Relaxed structures: Cd2Mn2SSe3

A uniaxial stress strained Cd2Mn2SSe3 along [001]. Positive strain is tensile. Indices refer to the conventional cell of the ordered crystal (P1). On the hexagonal axes of the simpler crystal in which S and Se aren't told apart, [001] is of the type <10-10>. The atoms and the rest of the lattice relaxed, so that the only stress is the imposed one.

Cd2Mn2SSe3 (P1), spin-polarized, relaxed in PBEsol (VASP):
16
Lattice="-7.1654 0 0 -0.0203 -4.1032 6.7572 -0.0533 4.098 6.754" pbc="T T T"
Mn -2.476 -0.023 0.087
S -4.792 0.008 0.711
Cd -4.809 -0.012 3.242
Se -5.974 -2.063 4.346
Se -5.991 2.037 4.344
Se -2.452 0.001 4.355
Mn -5.888 -2.026 6.84
Mn -2.513 -0.025 6.843
Mn -5.904 2.075 6.838
Se -1.194 -2.056 7.465
S -4.828 0.005 7.467
Se -1.211 2.045 7.463
Cd -4.845 -0.015 9.998
Cd -1.247 -2.045 10.09
Cd -1.263 2.056 10.088
Se -2.489 -0.002 11.111

Cd2Mn2SSe3 (P1), -1.2% uniaxial strain along [001], spin-polarized, relaxed in r2SCAN (VASP):
16
Lattice="-7.1902 -0.0084 -0.0134 -0.0125 -4.2088 6.8781 -0.0358 4.202 6.874" pbc="T T T"
Mn -2.475 -0.022 0.056
S -4.824 -0.003 0.745
Cd -4.816 -0.005 3.301
Se -5.96 -2.11 4.382
Se -2.428 -0.003 4.397
Se -5.972 2.096 4.38
Mn -5.922 -2.1 6.93
Mn -2.499 -0.026 6.931
Mn -5.933 2.106 6.928
Se -1.218 -2.116 7.642
S -4.848 -0.007 7.621
Se -1.23 2.089 7.64
Cd -4.84 -0.009 10.178
Cd -1.227 -2.104 10.292
Cd -1.239 2.101 10.29
Se -2.452 -0.006 11.273

Cd2Mn2SSe3 (P1), -1.2% uniaxial strain along [001], spin-polarized, relaxed in PBEsol (VASP):
16
Lattice="-7.0796 0.0008 -0.0012 -0.0185 -4.1273 6.7774 -0.052 4.1218 6.774" pbc="T T T"
Mn -2.45 -0.026 0.08
S -4.755 0.011 0.717
Cd -4.751 -0.009 3.246
Se -5.88 -2.073 4.363
Se -2.402 -0.001 4.372
Se -5.897 2.052 4.361
Mn -5.816 -2.034 6.855
Mn -2.485 -0.029 6.856
Mn -5.832 2.09 6.853
Se -1.197 -2.071 7.492
S -4.79 0.008 7.493
Se -1.214 2.054 7.49
Cd -4.786 -0.012 10.022
Cd -1.229 -2.059 10.116
Cd -1.246 2.066 10.114
Se -2.437 -0.003 11.148

Cd2Mn2SSe3 (P1), +1.2% uniaxial strain along [001], spin-polarized, relaxed in r2SCAN (VASP):
16
Lattice="-7.3648 -0.0102 -0.0108 -0.0167 -4.1593 6.833 -0.0389 4.1591 6.8329" pbc="T T T"
Mn -2.533 -0.025 0.068
S -4.905 -0.011 0.734
Cd -4.932 -0.001 3.295
Cd -1.235 -2.069 3.399
Se -6.149 -2.084 4.347
Se -6.16 2.075 4.347
Se -2.526 0.005 4.36
Mn -6.067 -2.082 6.897
Mn -2.561 -0.025 6.901
Mn -6.078 2.077 6.897
Se -1.216 -2.092 7.58
S -4.933 -0.011 7.567
Se -1.227 2.068 7.58
Cd -4.96 -0.002 10.128
Cd -1.262 -2.069 10.232
Se -2.554 0.005 11.193

Cd2Mn2SSe3 (P1), +1.2% uniaxial strain along [001], spin-polarized, relaxed in PBEsol (VASP):
16
Lattice="-7.2516 -0.0008 0.002 -0.023 -4.0788 6.7362 -0.0553 4.0733 6.7328" pbc="T T T"
Mn -2.503 -0.018 0.094
S -4.83 0.004 0.706
Cd -4.866 -0.014 3.239
Se -6.068 -2.053 4.33
Se -2.501 0.002 4.338
Se -6.084 2.023 4.328
Mn -5.961 -2.019 6.824
Mn -2.543 -0.021 6.829
Mn -5.977 2.057 6.823
Se -1.194 -2.04 7.436
S -4.869 0.001 7.44
Se -1.21 2.037 7.434
Cd -4.905 -0.017 9.973
Cd -1.265 -2.032 10.061
Cd -1.281 2.044 10.06
Se -2.54 -0.001 11.073

Cd2Mn2SSe3 (P1), +2.4% uniaxial strain along [001], spin-polarized, relaxed in r2SCAN (VASP):
16
Lattice="-7.4521 -0.0103 -0.0104 -0.0174 -4.1388 6.8112 -0.0401 4.1357 6.8093" pbc="T T T"
Mn -2.565 -0.024 0.076
S -4.95 -0.01 0.727
Cd -4.985 -0.004 3.29
Cd -1.246 -2.061 3.393
Se -6.238 -2.075 4.327
Se -2.57 0.003 4.342
Se -6.249 2.062 4.326
Mn -6.143 -2.072 6.877
Mn -2.593 -0.026 6.886
Mn -6.155 2.066 6.876
S -4.978 -0.011 7.538
Se -1.229 2.056 7.55
Se -1.218 -2.081 7.551
Cd -5.014 -0.005 10.1
Cd -1.275 -2.062 10.204
Se -2.599 0.001 11.153

Cd2Mn2SSe3 (P1), +2.4% uniaxial strain along [001], spin-polarized, relaxed in PBEsol (VASP):
16
Lattice="-7.3375 -0.0014 0.0033 -0.0247 -4.0559 6.7134 -0.0567 4.0496 6.7096" pbc="T T T"
Mn -2.531 -0.013 0.101
S -4.87 0 0.7
Cd -4.923 -0.017 3.234
Se -6.161 -2.044 4.312
Se -2.549 0.003 4.319
Se -6.177 2.008 4.31
Mn -6.033 -2.013 6.807
Mn -2.572 -0.017 6.812
Mn -6.049 2.04 6.805
Se -1.194 -2.024 7.404
S -4.91 -0.003 7.411
Se -1.21 2.029 7.402
Cd -4.964 -0.02 9.945
Cd -1.282 -2.019 10.031
Cd -1.298 2.033 10.029
Se -2.589 0 11.03

Cd2Mn2SSe3 (P1), +2.4% uniaxial strain along [001], other dimensions held, spin-polarized, relaxed in r2SCAN (VASP):
16
Lattice="-7.4522 -0.01 -0.0107 -0.0169 -4.1816 6.8551 -0.04 4.1808 6.8546" pbc="T T T"
Mn -2.569 -0.024 0.07
S -4.962 -0.009 0.737
Cd -4.982 -0.002 3.314
Cd -1.244 -2.083 3.417
Se -6.223 -2.096 4.352
Se -2.555 0.002 4.368
Se -6.235 2.086 4.352
Mn -6.147 -2.092 6.918
Mn -2.597 -0.024 6.925
Mn -6.158 2.089 6.918
Se -1.232 -2.101 7.605
S -4.99 -0.009 7.591
Se -1.244 2.08 7.605
Cd -5.011 -0.003 10.168
Cd -1.272 -2.083 10.272
Se -2.584 0.002 11.223

Cd2Mn2SSe3 (P1), +2.4% uniaxial strain along [001], other dimensions held, spin-polarized, relaxed in PBEsol (VASP):
16
Lattice="-7.3376 0 0 -0.0208 -4.1032 6.7572 -0.0546 4.0979 6.7539" pbc="T T T"
Mn -2.532 -0.014 0.092
S -4.882 0.001 0.707
Cd -4.92 -0.012 3.257
Se -6.143 -2.064 4.332
Se -2.532 0 4.342
Se -6.16 2.036 4.33
Mn -6.033 -2.033 6.844
Mn -2.57 -0.017 6.848
Mn -6.049 2.068 6.842
Se -1.206 -2.048 7.46
S -4.92 -0.001 7.463
Se -1.223 2.052 7.459
Cd -4.958 -0.015 10.012
Cd -1.275 -2.045 10.101
Cd -1.292 2.055 10.099
Se -2.57 -0.002 11.097
